Relaxed structures: Co5Ni3Ag2

The amount of Rh in Co5Ni3Ag2 was varied, by putting it in place of one Co atom (site 5 of 5) in cells of 30 and 10 atoms. In each cell the atoms and the lattice relaxed.

Co5Ni3Ag2 (P3m1), spin-polarized, relaxed in r2SCAN:
{"group": "P3m1", "cell": {"a": 2.571, "c": 21.122}, "sites": [["Ag", "1b", "1/3", "2/3", 0.4379], ["Ag", "1b", "1/3", "2/3", 0.6612], ["Co", "1b", "1/3", "2/3", 0.235], ["Co", "1b", "1/3", "2/3", 0.8633], ["Co", "1c", "2/3", "1/3", 0.1444], ["Co", "1c", "2/3", "1/3", 0.5496], ["Co", "1c", "2/3", "1/3", 0.7734], ["Ni", "1b", "1/3", "2/3", 0.051], ["Ni", "1c", "2/3", "1/3", 0.3273], ["Ni", "1c", "2/3", "1/3", 0.957]]}

Rh substituting for Co (site 5 of 5) in Co5Ni3Ag2 (P3m1), 6.67% Rh, spin-polarized, relaxed in r2SCAN:
{"group": "P31m", "cell": {"a": 4.477, "c": 21.179}, "sites": [["Ag", "1a", 0, 0, 0.4355], ["Ag", "1a", 0, 0, 0.6645], ["Ag", "2b", "1/3", "2/3", 0.4383], ["Ag", "2b", "1/3", "2/3", 0.6572], ["Co", "1a", 0, 0, 0.2356], ["Co", "2b", "1/3", "2/3", 0.2354], ["Co", "2b", "1/3", "2/3", 0.863], ["Co", "3c", 0, 0.6552, 0.7712], ["Co", "3c", 0, 0.6672, 0.1454], ["Co", "3c", 0, 0.6714, 0.5484], ["Ni", "1a", 0, 0, 0.052], ["Ni", "2b", "1/3", "2/3", 0.0528], ["Ni", "3c", 0, 0.6585, 0.9593], ["Ni", "3c", 0, 0.665, 0.3273], ["Rh", "1a", 0, 0, 0.864]]}

Rh substituting for Co (site 5 of 5) in Co5Ni3Ag2 (P3m1), 6.67% Rh, spin-polarized, relaxed in PBEsol:
{"group": "P31m", "cell": {"a": 4.445, "c": 20.856}, "sites": [["Ag", "1a", 0, 0, 0.4378], ["Ag", "1a", 0, 0, 0.6616], ["Ag", "2b", "1/3", "2/3", 0.4389], ["Ag", "2b", "1/3", "2/3", 0.6573], ["Co", "1a", 0, 0, 0.2368], ["Co", "2b", "1/3", "2/3", 0.2366], ["Co", "2b", "1/3", "2/3", 0.862], ["Co", "3c", 0, 0.6572, 0.7696], ["Co", "3c", 0, 0.6675, 0.1458], ["Co", "3c", 0, 0.6695, 0.5485], ["Ni", "1a", 0, 0, 0.0521], ["Ni", "2b", "1/3", "2/3", 0.0531], ["Ni", "3c", 0, 0.6575, 0.9582], ["Ni", "3c", 0, 0.6661, 0.3288], ["Rh", "1a", 0, 0, 0.8629]]}

Rh substituting for Co (site 5 of 5) in Co5Ni3Ag2 (P3m1), 20% Rh, spin-polarized, relaxed in r2SCAN:
10
Lattice="2.6053 0 0 -1.3026 2.2563 0 0 0 21.2721" pbc="T T T"
Ni 0 1.504 1.176
Co 1.303 0.752 3.132
Co 0 1.504 5.03
Ni 1.303 0.752 6.966
Ag 0 1.504 9.285
Co 1.303 0.752 11.626
Ag 0 1.504 13.972
Co 1.303 0.752 16.319
Rh 0 1.504 18.37
Ni 1.303 0.752 20.485

Rh substituting for Co (site 5 of 5) in Co5Ni3Ag2 (P3m1), 20% Rh, spin-polarized, relaxed in PBEsol:
10
Lattice="2.5918 0 0 -1.2959 2.2446 0 0 0 20.9299" pbc="T T T"
Ni 0 1.496 1.167
Co 1.296 0.748 3.091
Co 0 1.496 4.978
Ni 1.296 0.748 6.886
Ag 0 1.496 9.16
Co 1.296 0.748 11.439
Ag 0 1.496 13.719
Co 1.296 0.748 16.016
Rh 0 1.496 18.048
Ni 1.296 0.748 20.145

Rh substituting for Co (site 5 of 5) in Co5Ni3Ag2 (P3m1), 20% Rh, spin-polarized, relaxed in HSE06 (doubtful: the cells may be in different spin or electronic states, so their differences needn't come from the stated change):
10
Lattice="2.6775 0 0 -1.3387 2.3188 0 0 0 21.5515" pbc="T T T"
Ni 0 1.546 1.179
Co 1.339 0.773 3.172
Co 0 1.546 5.101
Ni 1.339 0.773 7.09
Ag 0 1.546 9.427
Co 1.339 0.773 11.775
Ag 0 1.546 14.152
Co 1.339 0.773 16.515
Rh 0 1.546 18.603
Ni 1.339 0.773 20.744
